Relaxed structures: Cd3Ga2SnO8

Biaxial strain was applied to Cd3Ga2SnO8 in the (100) plane. Positive strain is tensile. Indices refer to the conventional cell of the ordered crystal (Cm). The atoms and the rest of the lattice relaxed, so that the only stress is the imposed one.

Cd3Ga2SnO8 (Cm), -2% biaxial strain in the (100) plane, relaxed in PBE (VASP):
{"group": "Cm", "cell": {"a": 18.708, "b": 3.332, "c": 5.924, "beta": 96.93}, "sites": [["Cd", "2a", 0.1632, 0, 0.3805], ["Cd", "2a", 0.1677, 0.5, 0.8788], ["Cd", "2a", 0.4853, 0, 0.4966], ["Ga", "2a", 0.3213, 0, 0.106], ["Ga", "2a", 0.3253, 0.5, 0.6113], ["O", "2a", 0.0466, 0, 0.323], ["O", "2a", 0.0496, 0.5, 0.8834], ["O", "2a", 0.2166, 0, 0.0765], ["O", "2a", 0.219, 0.5, 0.5677], ["O", "2a", 0.3218, 0.5, 0.9419], ["O", "2a", 0.3311, 0, 0.438], ["O", "2a", 0.431, 0, 0.1156], ["O", "2a", 0.4323, 0.5, 0.6804], ["Sn", "2a", 0.4892, 0.5, 0.0004]]}

Cd3Ga2SnO8 (Cm), -1% biaxial strain in the (100) plane, relaxed in PBE (VASP):
{"group": "Cm", "cell": {"a": 18.54, "b": 3.366, "c": 5.984, "beta": 96.96}, "sites": [["Cd", "2a", 0.0153, 0.5, 0.5044], ["Cd", "2a", 0.331, 0, 0.1196], ["Cd", "2a", 0.3363, 0.5, 0.6186], ["Ga", "2a", 0.1746, 0, 0.3887], ["Ga", "2a", 0.1784, 0.5, 0.8942], ["O", "2a", 0.0672, 0, 0.3192], ["O", "2a", 0.0691, 0.5, 0.8861], ["O", "2a", 0.1686, 0.5, 0.5618], ["O", "2a", 0.1787, 0, 0.0585], ["O", "2a", 0.2816, 0, 0.4326], ["O", "2a", 0.2838, 0.5, 0.9226], ["O", "2a", 0.4504, 0, 0.1157], ["O", "2a", 0.4543, 0.5, 0.6779], ["Sn", "2a", 0.0107, 0, 0]]}

Cd3Ga2SnO8 (Cm), +1% biaxial strain in the (100) plane, relaxed in PBE (VASP):
{"group": "Cm", "cell": {"a": 18.206, "b": 3.434, "c": 6.105, "beta": 97.13}, "sites": [["Cd", "2a", 0.0165, 0.5, 0.506], ["Cd", "2a", 0.3287, 0, 0.1179], ["Cd", "2a", 0.3353, 0.5, 0.6178], ["Ga", "2a", 0.1744, 0, 0.3888], ["Ga", "2a", 0.1781, 0.5, 0.8951], ["O", "2a", 0.0659, 0, 0.3181], ["O", "2a", 0.0692, 0.5, 0.8892], ["O", "2a", 0.1679, 0.5, 0.5613], ["O", "2a", 0.1797, 0, 0.0593], ["O", "2a", 0.2828, 0, 0.4337], ["O", "2a", 0.2849, 0.5, 0.9217], ["O", "2a", 0.4502, 0, 0.1122], ["O", "2a", 0.4561, 0.5, 0.6789], ["Sn", "2a", 0.0105, 0, 0.0001]]}

Cd3Ga2SnO8 (Cm), +2% biaxial strain in the (100) plane, relaxed in PBE (VASP):
{"group": "Cm", "cell": {"a": 18.04, "b": 3.468, "c": 6.166, "beta": 97.18}, "sites": [["Cd", "2a", 0.0173, 0.5, 0.5075], ["Cd", "2a", 0.3275, 0, 0.1167], ["Cd", "2a", 0.3347, 0.5, 0.617], ["Ga", "2a", 0.1742, 0, 0.3887], ["Ga", "2a", 0.1781, 0.5, 0.8957], ["O", "2a", 0.0652, 0, 0.3175], ["O", "2a", 0.0693, 0.5, 0.8909], ["O", "2a", 0.1674, 0.5, 0.5609], ["O", "2a", 0.1802, 0, 0.0597], ["O", "2a", 0.2833, 0, 0.434], ["O", "2a", 0.2854, 0.5, 0.9209], ["O", "2a", 0.45, 0, 0.1104], ["O", "2a", 0.457, 0.5, 0.6796], ["Sn", "2a", 0.0103, 0, 0.0003]]}

Cd3Ga2SnO8 (Cm), +2% biaxial strain in the (100) plane, other dimensions held, relaxed in PBE (VASP):
{"group": "Cm", "cell": {"a": 18.378, "b": 3.468, "c": 6.166, "beta": 97.17}, "sites": [["Cd", "2a", 0.0174, 0.5, 0.5075], ["Cd", "2a", 0.328, 0, 0.1159], ["Cd", "2a", 0.3349, 0.5, 0.618], ["Ga", "2a", 0.1745, 0, 0.3884], ["Ga", "2a", 0.1779, 0.5, 0.8959], ["O", "2a", 0.066, 0, 0.3175], ["O", "2a", 0.0694, 0.5, 0.8902], ["O", "2a", 0.1679, 0.5, 0.5608], ["O", "2a", 0.18, 0, 0.0594], ["O", "2a", 0.2829, 0, 0.4331], ["O", "2a", 0.2844, 0.5, 0.9212], ["O", "2a", 0.4502, 0, 0.1113], ["O", "2a", 0.4562, 0.5, 0.6805], ["Sn", "2a", 0.0103, 0, 0.0005]]}
